Relaxed structures from a DFT study of Si on O's site in ZrO2 (P21/c)

They can include metastable forms and reference structures, such as a clean host or a free molecule. Learned potentials proposed many of the starting structures, and made any amorphous part.

A periodic cell (O47SiZr24, charge -1, atomic moments summing to 0.7 μB), relaxed in r2SCAN:
72
Lattice="6.0144 -5.2253 -5.2696 6.0144 5.2253 -5.2696 3.4302 0 10.5104" pbc="T T T"
O 8.546 0.843 -7.081
Zr 10.362 -0.214 -6.817
Zr 7.351 -2.827 -6.38
Zr 7.372 2.37 -6.387
O 9.078 -1.76 -6.115
O 10.742 1.317 -5.358
O 11.345 -1.358 -5.166
O 6.266 -1.277 -5.181
O 6.28 3.944 -5.186
O 8.061 -3.467 -4.404
O 8.033 1.794 -4.394
Zr 9.813 -2.397 -4.18
Zr 9.828 2.802 -4.143
Zr 6.91 0.19 -3.754
Zr 12.126 0.213 -3.837
O 8.653 -0.858 -3.484
O 5.316 -3.856 -2.805
O 5.318 1.28 -2.771
O 10.456 1.301 -2.736
O 10.977 -1.363 -2.554
O 5.803 -1.344 -2.57
O 5.798 3.734 -2.612
O 7.617 0.763 -1.783
O 12.819 0.766 -1.823
O 2.492 0.85 -1.817
Zr 4.221 -0.229 -1.554
Zr 14.595 -0.238 -1.576
Zr 9.41 -0.251 -1.549
Zr 6.35 -2.757 -1.072
Zr 6.466 2.319 -1.14
Si 7.344 -5.066 -1.021
O 8.227 -1.848 -0.889
O 8.254 3.364 -0.938
O 3.065 -1.763 -0.838
O 4.895 1.242 -0.136
O 10.071 1.238 -0.134
O 10.557 -1.277 0.072
O 5.359 -1.232 0.082
O 12.391 1.728 0.775
O 7.221 1.77 0.808
Zr 8.992 2.803 1.045
O 7.037 -3.188 1.073
Zr 8.919 -2.429 1.059
Zr 0.935 0.158 1.525
Zr 6.098 0.205 1.478
Zr 11.231 0.19 1.508
O 7.894 -0.745 1.706
O 12.97 -0.868 1.759
O 2.743 -0.774 1.773
O 7.819 4.308 1.785
O 9.614 -3.91 2.46
O 4.525 1.341 2.491
O 9.649 1.34 2.49
O 5.085 -1.441 2.665
O 10.119 -1.382 2.704
O 10.151 3.857 2.692
O 6.784 0.816 3.449
Zr 3.666 -0.198 3.699
Zr 8.55 -0.227 3.685
Zr 5.664 -2.918 4.098
Zr 5.662 2.43 4.136
O 7.397 -1.795 4.351
O 7.404 3.441 4.401
O 9.199 -3.968 5.094
O 9.203 1.24 5.105
O 4.136 1.292 5.134
O 4.582 -1.288 5.326
O 6.394 1.743 6.074
Zr 8.115 -2.412 6.306
Zr 8.125 2.797 6.322
Zr 5.202 0.212 6.76
O 6.918 -0.884 7.022

A periodic cell (O47SiZr24, charge -1, atomic moments summing to 0.7 μB), relaxed in r2SCAN:
72
Lattice="6.0144 -5.2253 -5.2696 6.0144 5.2253 -5.2696 3.4302 0 10.5104" pbc="T T T"
O 8.482 0.819 -7.042
Zr 10.25 -0.234 -6.761
Zr 7.338 2.377 -6.364
Zr 7.34 -2.824 -6.34
O 9.103 -1.816 -6.074
O 10.777 1.238 -5.294
O 11.498 -1.248 -5.188
O 6.211 3.931 -5.158
O 6.281 -1.31 -5.113
O 8.002 1.83 -4.419
O 8.171 -3.541 -4.285
Zr 9.964 -2.375 -4.161
Zr 9.777 2.815 -4.116
Zr 6.922 0.22 -3.738
Zr 12.064 0.222 -3.745
O 8.755 -0.671 -3.629
O 5.189 -3.907 -2.701
O 5.314 1.348 -2.748
O 10.5 1.34 -2.714
Si 8.29 -3.193 -2.452
O 5.716 -1.283 -2.507
O 11.092 -1.32 -2.539
O 5.796 3.854 -2.529
O 7.682 0.87 -1.858
O 12.872 0.922 -1.858
O 2.463 0.862 -1.772
Zr 9.373 -0.316 -1.597
Zr 4.198 -0.186 -1.508
Zr 14.548 -0.236 -1.54
Zr 6.264 -2.779 -1.053
Zr 6.507 2.37 -1.13
Zr 11.62 2.356 -1.093
O 3.056 -1.767 -0.813
O 8.2 3.503 -0.8
O 8.033 -1.556 -0.621
O 10.067 1.199 -0.136
O 4.944 1.287 -0.149
O 10.516 -1.339 0.088
O 5.302 -1.247 0.149
O 7.261 -3.588 0.69
O 7.292 1.678 0.769
O 12.381 1.693 0.82
Zr 8.951 -2.425 1.078
Zr 8.971 2.814 1.098
Zr 6.141 0.165 1.503
Zr 11.19 0.179 1.516
Zr 0.783 0.143 1.586
O 12.916 -0.91 1.813
O 7.792 4.32 1.829
O 7.772 -1.008 1.946
O 2.561 -0.9 1.867
O 4.719 1.267 2.44
O 9.608 -3.898 2.524
O 9.624 1.311 2.498
O 4.98 -1.381 2.745
O 10.144 -1.386 2.753
O 10.104 3.865 2.751
O 6.893 0.866 3.463
Zr 3.414 -0.261 3.692
Zr 8.55 -0.265 3.768
Zr 5.626 2.352 4.128
O 7.326 3.487 4.447
O 7.342 -1.745 4.515
O 4.057 1.234 5.149
O 9.191 1.234 5.145
O 9.226 -3.961 5.183
O 4.541 -1.316 5.405
O 6.362 1.706 6.073
Zr 8.084 -2.393 6.396
Zr 8.075 2.8 6.351
Zr 5.156 0.197 6.787
O 6.861 -0.886 7.092

A periodic cell (O47SiZr24, charge -2), relaxed in r2SCAN:
72
Lattice="6.0144 -5.2253 -5.2696 6.0144 5.2253 -5.2696 3.4302 0 10.5104" pbc="T T T"
O 8.528 0.898 -7.068
Zr 10.334 -0.172 -6.81
Zr 7.373 2.428 -6.366
Zr 7.313 -2.782 -6.35
O 9.027 -1.705 -6.094
O 10.7 1.384 -5.33
O 6.227 -1.224 -5.157
O 6.236 3.983 -5.192
O 11.269 -1.284 -5.125
O 8.016 -3.428 -4.393
O 8.007 1.855 -4.372
Zr 9.777 -2.37 -4.165
Zr 9.809 2.861 -4.119
Zr 12.097 0.258 -3.82
Zr 6.88 0.249 -3.721
O 8.617 -0.818 -3.461
O 5.26 -3.793 -2.801
O 5.304 1.335 -2.772
O 10.447 1.33 -2.724
O 5.684 3.77 -2.676
O 5.78 -1.293 -2.536
O 10.941 -1.334 -2.533
O 7.582 0.808 -1.764
O 12.794 0.824 -1.809
O 2.475 0.912 -1.788
Zr 14.546 -0.206 -1.561
Zr 9.366 -0.206 -1.535
Zr 4.24 -0.12 -1.527
Si 7.182 -5.042 -1.078
Zr 6.608 2.562 -1.122
Zr 6.327 -2.708 -1.041
O 8.659 3.056 -1.011
O 8.194 -1.809 -0.867
O 3.059 -1.694 -0.822
O 10.121 1.189 -0.074
O 4.907 1.347 -0.122
O 10.513 -1.286 0.098
O 5.338 -1.155 0.108
O 12.367 1.788 0.8
O 7.208 1.9 0.831
O 7.01 -3.144 1.088
Zr 8.893 -2.381 1.089
Zr 9.032 2.824 1.066
Zr 0.867 0.199 1.536
Zr 11.212 0.213 1.527
Zr 6.061 0.303 1.485
O 7.861 -0.676 1.702
O 12.913 -0.841 1.753
O 2.684 -0.73 1.774
O 7.827 4.37 1.781
O 9.589 -3.855 2.496
O 4.467 1.358 2.518
O 9.634 1.388 2.511
O 5.056 -1.376 2.679
O 10.078 -1.33 2.726
O 10.142 3.907 2.721
O 6.769 0.883 3.445
Zr 3.528 -0.243 3.738
Zr 8.514 -0.177 3.697
Zr 5.609 -2.867 4.117
Zr 5.58 2.438 4.15
O 7.361 -1.746 4.355
O 7.338 3.479 4.392
O 9.155 -3.93 5.111
O 9.183 1.287 5.108
O 4.045 1.291 5.159
O 4.623 -1.233 5.383
O 6.34 1.771 6.069
Zr 8.072 -2.348 6.328
Zr 8.08 2.815 6.306
Zr 5.171 0.257 6.791
O 6.909 -0.81 7.048

A periodic cell (O47SiZr24, charge +5, atomic moments summing to 0.5 μB), relaxed in r2SCAN:
72
Lattice="6.0144 -5.2253 -5.2696 6.0144 5.2253 -5.2696 3.4302 0 10.5104" pbc="T T T"
O 8.483 0.814 -7.033
Zr 10.184 -0.29 -6.783
Zr 7.351 2.398 -6.401
O 9.09 -1.863 -6
O 11.489 -1.274 -5.199
O 6.286 -1.23 -5.184
O 10.738 1.168 -5.223
O 6.227 3.951 -5.168
O 8.019 1.835 -4.387
Zr 10.099 -2.446 -4.242
Zr 9.729 2.868 -4.077
O 8.008 -3.293 -3.916
Zr 6.827 0.355 -3.824
Zr 12.085 0.165 -3.681
O 8.596 -0.944 -3.455
Si 7.721 -2.169 -2.742
O 5.331 1.3 -2.736
O 10.485 1.343 -2.69
O 5.351 -3.98 -2.607
O 6.153 -1.533 -2.633
O 10.972 -1.335 -2.561
O 5.829 3.855 -2.542
O 12.883 0.923 -1.876
O 7.691 0.827 -1.833
Zr 14.569 -0.231 -1.553
O 2.46 0.828 -1.65
Zr 4.157 -0.162 -1.487
Zr 9.483 -0.101 -1.506
O 8.255 -1.962 -1.175
Zr 6.575 2.387 -1.135
Zr 6.129 -2.924 -0.848
O 3.106 -1.792 -0.781
O 8.246 3.569 -0.833
O 4.958 1.268 -0.108
O 10.103 1.287 -0.099
O 5.363 -1.273 0.113
O 10.446 -1.282 0.075
O 7.288 -3.659 0.621
O 7.27 1.74 0.782
O 12.438 1.689 0.806
Zr 9.004 -2.488 1.071
Zr 8.991 2.834 1.109
Zr 0.77 0.087 1.527
Zr 6.136 0.206 1.52
Zr 11.192 0.194 1.525
O 7.788 -0.967 1.715
O 12.896 -0.929 1.85
O 2.589 -0.728 1.903
O 7.788 4.307 1.857
O 9.66 -3.888 2.49
O 4.511 1.338 2.519
O 9.633 1.329 2.492
O 4.968 -1.356 2.747
O 10.106 -1.378 2.7
O 10.145 3.878 2.729
O 6.822 0.853 3.42
Zr 8.55 -0.208 3.692
Zr 3.557 -0.257 3.772
Zr 10.725 -2.75 4.11
Zr 5.675 -2.836 4.17
Zr 5.644 2.39 4.154
O 7.395 -1.748 4.457
O 7.31 3.527 4.472
O 4.059 1.236 5.142
O 9.168 1.298 5.104
O 9.293 -3.941 5.179
O 4.603 -1.277 5.384
O 6.353 1.715 6.087
Zr 8.093 -2.438 6.304
Zr 8.052 2.81 6.342
Zr 5.225 0.178 6.807
O 7.05 -0.868 7.139

A periodic cell (O95SiZr48, charge -2), relaxed in r2SCAN:
144
Lattice="-4.2916 10.4506 -5.2504 -4.2916 -10.4506 -5.2504 -6.8758 0 10.5295" pbc="T T T"
Zr -7.603 0.315 -8.913
O -9.258 1.349 -7.916
O -8.736 -1.314 -7.733
O -6.9 -4.317 -7.08
Si -6.192 1.979 -7.142
Zr -10.353 -0.241 -6.755
Zr -8.096 -2.828 -6.354
Zr -8.391 2.556 -6.261
O -6.398 -1.661 -6.026
O -6.868 4.21 -5.601
O -4.532 -3.974 -5.385
O -4.536 6.457 -5.379
O -4.508 -9.153 -5.324
O -4.368 1.115 -5.289
O -9.816 1.228 -5.311
O -9.21 -1.287 -5.117
O -7.308 6.961 -4.457
O -7.34 -3.484 -4.446
O -7.53 1.761 -4.403
Zr -5.746 2.749 -4.339
Zr -5.63 -7.601 -4.142
Zr -10.804 -2.417 -4.142
Zr -5.627 -2.367 -4.136
Zr -5.58 8.077 -4.149
Zr -3.4 -4.973 -3.758
Zr -8.365 5.365 -3.776
Zr -8.555 -4.989 -3.733
Zr -8.595 0.196 -3.695
Zr -3.348 0.207 -3.686
Zr -3.427 5.403 -3.743
O -6.848 -6.085 -3.453
O -11.974 -0.903 -3.436
O -6.823 -0.863 -3.421
O -6.832 4.141 -3.197
O -4.99 -3.843 -2.758
O -10.129 -3.88 -2.728
O -10.141 1.325 -2.71
O -4.971 1.365 -2.743
O -4.95 6.582 -2.741
O -4.571 -6.474 -2.51
O -9.658 -1.348 -2.484
O -4.482 -1.317 -2.5
O -9.649 3.849 -2.47
O -4.404 3.928 -2.469
O -2.587 -4.194 -1.952
O -12.899 0.915 -1.91
O -7.815 -4.321 -1.825
O -7.796 0.87 -1.787
O -2.604 0.89 -1.792
O -7.719 6.097 -1.848
Zr -6.123 -5.388 -1.514
Zr -11.229 -0.211 -1.5
Zr -6.059 -0.196 -1.513
Zr -6.018 4.955 -1.484
Zr -8.983 -2.81 -1.076
Zr -3.795 -2.815 -1.122
Zr -8.965 2.4 -1.074
Zr -3.82 2.398 -1.123
Zr -8.948 7.554 -1.122
O -7.27 -6.973 -0.836
O -12.427 -1.71 -0.762
O -7.242 -1.735 -0.801
O -2.079 -1.691 -0.787
O -2.078 3.492 -0.805
O -7.237 8.681 -0.812
O -7.261 3.526 -0.697
O -5.347 -3.929 -0.161
O -10.545 -3.953 -0.097
O -10.49 1.248 -0.12
O -5.374 1.278 -0.11
O -10.537 6.469 -0.115
O -5.368 6.495 -0.102
O -10.064 -6.494 0.12
O -10.07 -1.296 0.121
O -4.902 -1.258 0.119
O -4.896 3.945 0.137
O -5.112 -6.434 0.201
O -10.061 3.931 0.151
O -13.206 1.493 0.57
O -8.254 -8.724 0.799
O -13.372 -3.518 0.829
O -8.182 -3.526 0.807
O -8.154 1.7 0.826
O -3.048 1.736 0.827
O -8.199 6.905 0.799
Zr -11.66 -2.409 1.114
Zr -6.421 -2.45 1.106
Zr -6.477 2.835 1.138
Zr -6.557 -7.642 1.168
Zr -11.677 2.765 1.171
Zr -9.408 -5.008 1.533
Zr -9.301 0.175 1.499
Zr -4.232 0.211 1.525
Zr -9.436 5.404 1.559
O -12.808 4.449 1.749
O -7.6 -0.935 1.835
O -2.499 -0.882 1.822
O -7.722 -6.144 1.855
O -12.844 -0.935 1.943
O -7.679 4.331 1.865
O -10.978 -3.904 2.52
O -5.765 -3.945 2.482
O -10.739 1.244 2.479
O -5.799 1.323 2.52
O -10.966 6.569 2.526
O -10.504 -6.568 2.749
O -10.4 -1.413 2.721
O -5.289 -1.391 2.745
O -10.445 3.889 2.766
O -5.342 3.883 2.752
O -10.475 9.106 2.774
O -8.619 -4.359 3.427
O -3.501 0.848 3.45
O -8.558 0.851 3.479
O -8.624 6.124 3.454
Zr -12.076 -5.449 3.738
Zr -6.881 -0.257 3.747
Zr -12.206 4.901 3.744
Zr -6.924 5.001 3.743
Zr -6.893 -5.48 3.754
Zr -11.894 -0.352 3.764
Zr -9.817 -8.07 4.139
Zr -4.684 2.38 4.147
Zr -9.788 -2.877 4.161
Zr -9.831 2.366 4.153
Zr -9.857 7.586 4.175
O -8.117 -6.953 4.471
O -8.076 -1.759 4.455
O -8.111 3.488 4.461
O -6.257 1.246 5.154
O -10.91 -6.514 5.397
O -10.86 -1.361 5.43
O -5.752 -1.307 5.38
O -11.001 3.892 5.367
O -10.906 9.194 5.404
O -9.054 -3.495 6.033
O -9.033 1.736 6.109
Zr -7.331 -2.415 6.377
Zr -7.349 2.826 6.367
Zr -5.123 0.199 6.771
O -8.498 -0.896 7.113
O -8.543 4.347 7.075
O -6.682 1.336 7.793
Zr -7.74 -0.217 9.034

A periodic cell (O95SiZr48), relaxed in r2SCAN:
144
Lattice="-4.2916 10.4506 -5.2504 -4.2916 -10.4506 -5.2504 -6.8758 0 10.5295" pbc="T T T"
Zr -7.66 0.168 -8.996
O -8.798 -1.482 -7.83
O -6.926 -4.357 -7.066
Zr -10.262 -0.199 -6.774
Zr -8.208 -2.945 -6.376
Si -7.279 -0.007 -6.219
Zr -8.204 2.401 -6.239
O -6.55 -1.593 -6.135
O -6.364 3.351 -6.108
O -4.535 -9.183 -5.377
O -4.555 -3.939 -5.374
O -4.425 1.304 -5.356
O -4.537 6.482 -5.371
O -9.859 1.313 -5.292
O -9.231 -1.348 -5.123
O -7.339 -3.5 -4.474
Zr -5.64 8.034 -4.169
Zr -5.614 -7.621 -4.147
Zr -10.797 -2.375 -4.129
Zr -5.623 -2.406 -4.136
O -7.581 2.065 -4.121
Zr -5.671 2.809 -4.136
Zr -8.537 -5.016 -3.719
Zr -3.394 -5.018 -3.712
Zr -8.521 0.248 -3.741
Zr -3.361 0.232 -3.723
Zr -8.538 5.446 -3.72
Zr -3.39 5.424 -3.746
O -6.738 4.469 -3.507
O -6.807 -6.095 -3.442
O -11.972 -0.856 -3.42
O -6.802 -0.885 -3.443
O -4.959 -9.075 -2.766
O -4.98 1.321 -2.754
O -10.11 -3.877 -2.734
O -4.972 -3.866 -2.742
O -10.154 1.354 -2.683
O -4.982 6.507 -2.744
O -4.489 -6.568 -2.494
O -4.471 -1.352 -2.529
O -9.64 -1.338 -2.509
O -4.483 3.846 -2.525
O -9.624 3.89 -2.504
O -2.664 -4.4 -1.766
O -7.789 -4.343 -1.816
O -2.641 0.858 -1.811
O -7.804 6.07 -1.788
O -7.814 0.801 -1.746
O -12.961 0.853 -1.745
Zr -6.071 -5.447 -1.518
Zr -11.198 -0.211 -1.503
Zr -6.052 -0.225 -1.512
Zr -6.072 4.978 -1.538
Zr -8.966 -2.813 -1.1
Zr -3.826 -2.826 -1.099
Zr -8.964 2.378 -1.115
Zr -3.816 2.389 -1.099
Zr -8.951 7.63 -1.089
O -7.216 3.441 -0.852
O -7.259 -6.943 -0.791
O -12.386 -1.757 -0.799
O -7.214 -1.77 -0.82
O -2.079 -1.758 -0.841
O -2.08 3.477 -0.835
O -7.227 8.711 -0.821
O -5.399 -3.962 -0.109
O -10.541 -3.942 -0.104
O -10.539 1.273 -0.083
O -5.384 1.261 -0.109
O -5.422 6.447 -0.105
O -10.548 6.494 -0.092
O -10.049 -6.475 0.128
O -4.932 -6.481 0.105
O -10.048 -1.259 0.107
O -4.898 -1.268 0.114
O -4.898 3.946 0.112
O -10.051 3.956 0.125
O -8.219 -3.47 0.838
O -3.11 -3.439 0.841
O -8.203 1.763 0.83
O -3.066 1.753 0.82
O -8.23 6.975 0.837
O -8.269 -8.67 0.874
O -13.385 -3.47 0.856
O -13.389 1.761 0.929
Zr -6.505 -7.626 1.147
Zr -11.633 -2.395 1.111
Zr -6.467 -2.404 1.108
Zr -11.634 2.841 1.115
Zr -6.462 2.828 1.107
Zr -9.394 -5.002 1.536
Zr -9.335 0.217 1.492
Zr -4.221 0.217 1.545
Zr -9.397 5.441 1.54
O -7.67 -6.073 1.837
O -12.722 -0.797 1.836
O -7.62 -0.846 1.794
O -2.483 -0.845 1.794
O -12.812 4.373 1.83
O -7.652 4.359 1.805
O -10.984 -3.903 2.533
O -5.824 -3.878 2.527
O -5.816 1.348 2.525
O -10.92 1.36 2.524
O -10.982 6.556 2.541
O -10.372 -1.422 2.702
O -5.326 3.882 2.745
O -10.485 -6.582 2.77
O -5.328 -1.344 2.753
O -10.491 3.881 2.757
O -10.497 9.095 2.758
O -8.648 -4.38 3.48
O -8.661 0.841 3.471
O -3.47 0.879 3.457
O -8.644 6.083 3.466
Zr -12.066 -5.451 3.746
Zr -6.897 -5.445 3.747
Zr -6.904 -0.221 3.747
Zr -11.742 -0.142 3.711
Zr -6.888 5.025 3.73
Zr -12.084 4.978 3.76
Zr -9.835 -8.063 4.189
Zr -9.804 -2.873 4.171
Zr -9.768 2.444 4.185
Zr -4.662 2.385 4.163
Zr -9.83 7.609 4.169
O -8.086 -1.759 4.447
O -8.092 -6.982 4.463
O -8.058 3.493 4.45
O -6.257 1.267 5.15
O -10.92 -6.482 5.394
O -10.943 -1.279 5.358
O -5.77 -1.266 5.384
O -10.932 3.962 5.376
O -10.919 9.171 5.375
O -9.092 -3.485 6.113
O -9.036 1.761 6.113
Zr -7.338 -2.405 6.375
Zr -7.31 2.836 6.384
Zr -5.115 0.219 6.8
O -8.522 -0.869 7.069
O -8.518 4.361 7.07
O -6.682 1.34 7.79
Zr -7.769 -0.222 9.002

A periodic cell (O95SiZr48, charge +2), relaxed in r2SCAN:
144
Lattice="-4.2916 10.4506 -5.2504 -4.2916 -10.4506 -5.2504 -6.8758 0 10.5295" pbc="T T T"
Zr -7.595 0.211 -9.14
O -9.051 1.328 -7.943
O -8.496 -1.163 -7.516
O -6.918 -4.332 -7.056
Zr -10.403 -0.185 -6.683
Si -7.519 -0.205 -6.423
Zr -8.189 -2.989 -6.275
Zr -8.194 2.439 -6.229
O -6.358 3.349 -6.137
O -6.504 -1.513 -6.026
O -4.517 -9.174 -5.388
O -4.562 -3.939 -5.361
O -4.54 1.26 -5.383
O -4.549 6.48 -5.364
O -9.876 1.326 -5.278
O -9.269 -1.374 -5.066
O -7.33 -3.515 -4.449
O -7.454 1.911 -4.283
Zr -5.691 8.015 -4.218
Zr -5.596 -7.627 -4.132
Zr -10.829 -2.398 -4.078
Zr -5.606 -2.391 -4.107
Zr -5.632 2.836 -4.139
Zr -8.548 -5.045 -3.688
Zr -3.393 -5.019 -3.71
Zr -8.562 0.227 -3.74
Zr -3.386 0.232 -3.728
Zr -8.562 5.443 -3.709
Zr -3.391 5.447 -3.735
O -6.811 -0.857 -3.458
O -6.766 4.442 -3.495
O -6.816 -6.124 -3.428
O -11.981 -0.852 -3.411
O -10.115 -3.882 -2.713
O -4.98 -3.863 -2.733
O -10.146 1.352 -2.685
O -4.967 1.361 -2.743
O -4.963 6.665 -2.717
O -4.505 -6.57 -2.485
O -9.651 -1.332 -2.483
O -4.489 -1.341 -2.53
O -9.629 3.892 -2.506
O -4.484 3.906 -2.504
O -2.672 -4.401 -1.768
O -7.789 -4.346 -1.81
O -7.808 0.842 -1.785
O -2.644 0.869 -1.816
O -7.8 6.097 -1.801
O -12.98 0.854 -1.742
Zr -6.084 -5.452 -1.509
Zr -11.214 -0.206 -1.492
Zr -6.065 -0.201 -1.518
Zr -6.098 4.978 -1.527
Zr -8.962 -2.812 -1.093
Zr -3.856 -2.837 -1.114
Zr -8.977 2.388 -1.108
Zr -3.807 2.405 -1.089
Zr -8.985 7.624 -1.08
O -7.272 -6.947 -0.781
O -12.401 -1.752 -0.801
O -7.21 -1.752 -0.821
O -2.103 -1.759 -0.847
O -7.224 3.46 -0.836
O -2.074 3.487 -0.799
O -7.256 8.714 -0.784
O -5.404 -3.97 -0.1
O -10.543 -3.945 -0.1
O -10.535 1.277 -0.085
O -5.365 1.261 -0.099
O -5.421 6.425 -0.08
O -10.562 6.497 -0.087
O -10.079 -6.478 0.132
O -4.929 -6.501 0.123
O -10.054 -1.26 0.113
O -4.883 -1.27 0.122
O -4.9 3.928 0.128
O -10.047 3.965 0.121
O -13.38 -3.476 0.845
O -8.223 -3.462 0.838
O -3.104 -3.456 0.814
O -3.014 1.706 0.829
O -8.197 1.751 0.816
O -8.244 6.963 0.837
O -8.29 -8.674 0.879
O -13.354 1.779 0.878
Zr -11.618 -2.423 1.091
Zr -6.471 -2.398 1.11
Zr -6.469 2.827 1.117
Zr -11.61 2.86 1.104
Zr -6.536 -7.624 1.159
Zr -9.401 -4.996 1.538
Zr -9.335 0.219 1.491
Zr -4.229 0.214 1.537
Zr -9.403 5.438 1.545
O -7.679 -6.063 1.833
O -12.724 -0.829 1.812
O -7.623 -0.847 1.801
O -12.81 4.376 1.815
O -7.66 4.354 1.816
O -2.386 -0.854 1.87
O -10.984 -3.889 2.54
O -5.832 -3.873 2.533
O -10.95 1.344 2.519
O -5.802 1.343 2.52
O -10.989 6.554 2.544
O -10.391 -1.394 2.715
O -10.502 -6.566 2.761
O -5.315 -1.338 2.753
O -10.496 3.873 2.754
O -5.34 3.884 2.758
O -10.516 9.099 2.772
O -8.657 -4.378 3.479
O -8.672 0.849 3.465
O -3.495 0.89 3.463
O -8.653 6.089 3.467
Zr -6.907 -5.433 3.745
Zr -11.775 -0.198 3.658
Zr -6.914 -0.219 3.749
Zr -12.089 4.986 3.747
Zr -6.914 5.019 3.739
Zr -12.062 -5.445 3.76
Zr -9.828 -8.029 4.149
Zr -9.8 -2.872 4.186
Zr -9.804 2.426 4.179
Zr -4.702 2.41 4.184
Zr -9.837 7.605 4.165
O -8.082 -6.974 4.445
O -8.09 -1.757 4.45
O -8.094 3.487 4.45
O -6.282 1.272 5.148
O -10.916 -6.488 5.401
O -10.939 -1.288 5.352
O -5.778 -1.264 5.388
O -10.94 3.966 5.382
O -10.953 9.161 5.412
O -9.1 -3.48 6.118
O -9.101 1.767 6.099
Zr -7.349 -2.399 6.382
Zr -7.351 2.838 6.378
Zr -5.138 0.218 6.806
O -8.541 -0.859 7.067
O -8.543 4.365 7.085
O -6.705 1.351 7.781
Zr -7.794 -0.212 8.982

A periodic cell (O95SiZr48, charge +4), relaxed in r2SCAN:
144
Lattice="-4.2916 10.4506 -5.2504 -4.2916 -10.4506 -5.2504 -6.8758 0 10.5295" pbc="T T T"
Zr -7.761 0.071 -9.001
O -9.149 1.311 -7.9
O -8.746 -1.339 -7.771
O -6.954 -4.364 -7.062
Zr -10.395 -0.24 -6.768
O -6.277 3.137 -6.601
Zr -8.143 -2.86 -6.34
Zr -8.399 2.463 -6.251
O -6.413 -1.73 -6.042
O -4.534 -3.971 -5.357
O -4.511 6.486 -5.387
O -4.417 -9.189 -5.326
O -4.547 1.19 -5.343
O -9.778 1.251 -5.31
O -9.2 -1.263 -5.146
O -7.351 1.716 -4.584
O -7.37 -3.485 -4.432
O -7.375 6.981 -4.428
Zr -5.656 8.024 -4.169
Zr -5.62 -7.605 -4.147
Zr -10.773 -2.365 -4.13
Zr -5.636 -2.429 -4.105
Zr -5.597 2.742 -4.12
Zr -8.562 -5.009 -3.733
Zr -3.371 -5.012 -3.741
Zr -8.54 0.196 -3.708
Zr -3.367 0.201 -3.704
Zr -8.53 5.445 -3.72
Zr -3.402 5.44 -3.743
O -6.8 4.313 -3.568
O -6.809 -6.081 -3.459
O -6.797 -0.867 -3.444
O -11.965 -0.827 -3.41
O -4.976 6.567 -2.754
O -10.12 -3.857 -2.73
O -4.946 -3.882 -2.723
O -10.116 1.355 -2.702
O -4.955 1.35 -2.724
O -4.514 -6.568 -2.515
O -9.629 -1.315 -2.506
O -4.476 -1.344 -2.5
O -9.636 3.885 -2.544
O -4.474 3.869 -2.537
O -7.813 -4.344 -1.801
O -7.752 0.897 -1.846
O -2.629 0.862 -1.796
O -7.788 6.078 -1.823
O -2.658 -4.478 -1.749
O -12.979 0.887 -1.676
Zr -6.111 -5.407 -1.535
Zr -11.221 -0.181 -1.499
Zr -6.038 -0.226 -1.51
Zr -6.045 5.006 -1.549
Zr -8.979 -2.801 -1.095
Zr -3.818 -2.841 -1.101
Zr -8.926 2.407 -1.139
Zr -3.801 2.402 -1.085
Zr -8.974 7.638 -1.105
O -2.066 -1.784 -0.86
O -7.198 3.467 -0.865
O -7.222 -6.998 -0.816
O -12.397 -1.714 -0.773
O -7.236 -1.731 -0.818
O -2.045 3.466 -0.815
O -7.236 8.699 -0.819
O -5.4 -3.966 -0.101
O -10.561 -3.921 -0.097
O -5.368 1.266 -0.099
O -5.41 6.486 -0.119
O -10.553 1.323 -0.05
O -9.962 4.053 0.028
O -10.072 -6.465 0.118
O -4.936 -6.496 0.113
O -4.894 -1.281 0.118
O -10.073 -1.235 0.121
O -4.895 3.958 0.099
O -8.233 -3.446 0.836
O -3.025 1.73 0.832
O -8.221 1.773 0.808
O -8.215 7.03 0.825
O -8.288 -8.668 0.879
O -13.39 -3.45 0.863
Zr -11.455 3.022 0.955
Zr -11.647 -2.394 1.111
Zr -6.474 -2.398 1.092
Zr -6.469 2.84 1.096
Zr -6.568 -7.617 1.157
O -13.398 1.942 1.323
Zr -9.419 -4.971 1.52
Zr -9.334 0.202 1.502
Zr -4.256 0.221 1.528
Zr -9.329 5.501 1.525
O -12.687 4.513 1.69
O -7.68 -6.048 1.8
O -2.494 -0.861 1.8
O -7.65 -0.819 1.773
O -7.624 4.394 1.788
O -12.835 -0.82 1.896
O -10.984 -3.864 2.538
O -5.821 -3.871 2.516
O -5.839 1.357 2.522
O -10.958 6.589 2.534
O -11.29 1.527 2.649
O -10.504 -6.555 2.748
O -5.367 -1.328 2.747
O -10.402 3.91 2.686
O -5.33 3.887 2.742
O -10.471 -1.337 2.754
O -10.489 9.117 2.759
Si -12.948 1.823 2.935
O -8.783 0.867 3.421
O -8.652 -4.367 3.465
O -3.512 0.868 3.459
O -8.628 6.12 3.456
Zr -12.002 5.095 3.648
Zr -12.09 -5.415 3.745
Zr -6.886 -5.377 3.682
Zr -6.925 -0.191 3.74
Zr -6.894 5.032 3.73
Zr -11.959 -0.429 3.856
Zr -9.874 -7.982 4.123
Zr -9.795 -2.866 4.189
Zr -9.809 2.447 4.217
Zr -4.698 2.407 4.157
Zr -9.808 7.631 4.168
O -8.077 -6.976 4.419
O -8.096 -1.726 4.432
O -8.106 3.505 4.443
O -6.252 -3.914 5.142
O -6.298 1.287 5.146
O -11.067 3.934 5.324
O -10.894 -6.497 5.39
O -10.892 -1.34 5.434
O -5.769 -1.232 5.367
O -10.947 9.162 5.372
O -9.09 -3.441 6.121
O -9.116 1.79 6.105
Zr -7.332 -2.374 6.354
Zr -7.346 2.85 6.367
Zr -5.133 0.217 6.811
O -8.495 -0.828 7.064
O -8.543 4.377 7.061
O -6.695 1.373 7.797
Zr -7.776 -0.215 8.991
